Relaxed structures: BaPbHf2O6

In BaPbHf2O6, every Pb atom was replaced by Ca, Sr or Sn. Each began in the structure of BaPbHf2O6, and the atoms and the lattice relaxed within its symmetry.

BaCaHf2O6 (P4/mmm), held on the lattice of BaPbHf2O6, relaxed in PBEsol (VASP):
{"group": "P4/mmm", "cell": {"a": 4.132, "c": 8.259}, "sites": [["Ba", "1d", 0.5, 0.5, 0.5], ["Ca", "1c", 0.5, 0.5, 0], ["Hf", "2g", 0, 0, 0.2446], ["O", "1a", 0, 0, 0], ["O", "1b", 0, 0, 0.5], ["O", "4i", 0, 0.5, 0.2398]]}
